Relaxed structures: H2VO3

In H2VO3, the spins of the V atoms were started parallel, alternating in sign from one plane of V to the next, or absent. The atoms, the lattice and the sizes of the moments relaxed in each state.

H2VO3 (C2/c), spins ferromagnetic, relaxed in r2SCAN+D3(BJ) (VASP) (doubtful):
{"group": "C2/c", "cell": {"a": 10.434, "b": 3.82, "c": 6.012, "beta": 124.28}, "sites": [["H", "8f", 0.2268, 0.1942, 0.7391], ["O", "4e", 0, 0.4912, 0.75], ["O", "8f", 0.1494, 0.0009, 0.1469], ["V", "4e", 0, 0.0792, 0.25]]}

H2VO3 (C2/c), spins ferromagnetic, relaxed in rev-vdW-DF2 (VASP):
{"group": "C2/c", "cell": {"a": 10.481, "b": 3.853, "c": 6.041, "beta": 124.31}, "sites": [["H", "8f", 0.227, 0.1963, 0.7394], ["O", "4e", 0, 0.4927, 0.75], ["O", "8f", 0.1491, 0.0007, 0.1467], ["V", "4e", 0, 0.0801, 0.25]]}

H2VO3 (C2/c), spins alternating (001) planes, relaxed in r2SCAN+D3(BJ) (VASP) (doubtful):
{"group": "C2/c", "cell": {"a": 10.449, "b": 3.818, "c": 5.952, "beta": 123.8}, "sites": [["H", "8f", 0.2274, 0.1932, 0.7394], ["O", "4e", 0, 0.4922, 0.75], ["O", "8f", 0.1504, 0.002, 0.1477], ["V", "4e", 0, 0.0782, 0.25]]}

H2VO3 (C2/c), spins alternating (001) planes, relaxed in rev-vdW-DF2 (VASP):
{"group": "C2/c", "cell": {"a": 10.508, "b": 3.849, "c": 5.923, "beta": 123.41}, "sites": [["H", "8f", 0.2281, 0.1949, 0.7401], ["O", "4e", 0, 0.4948, 0.75], ["O", "8f", 0.1511, 0.0024, 0.1483], ["V", "4e", 0, 0.0781, 0.25]]}

H2VO3 (C2/c), no spin, relaxed in r2SCAN+D3(BJ) (VASP) (doubtful):
{"group": "C2/c", "cell": {"a": 10.526, "b": 3.724, "c": 5.641, "beta": 121.32}, "sites": [["H", "8f", 0.2279, 0.2043, 0.7353], ["O", "4e", 0, 0.4998, 0.75], ["O", "8f", 0.1546, 0.0014, 0.151], ["V", "4e", 0, 0.0529, 0.25]]}

H2VO3 (C2/c), no spin, relaxed in rev-vdW-DF2 (VASP):
{"group": "C2/c", "cell": {"a": 10.608, "b": 3.729, "c": 5.674, "beta": 121.4}, "sites": [["H", "8f", 0.2282, 0.2087, 0.7352], ["O", "4e", 0, 0.4994, 0.25], ["O", "8f", 0.1545, 0.0009, 0.1516], ["V", "4e", 0, 0.0482, 0.25]]}
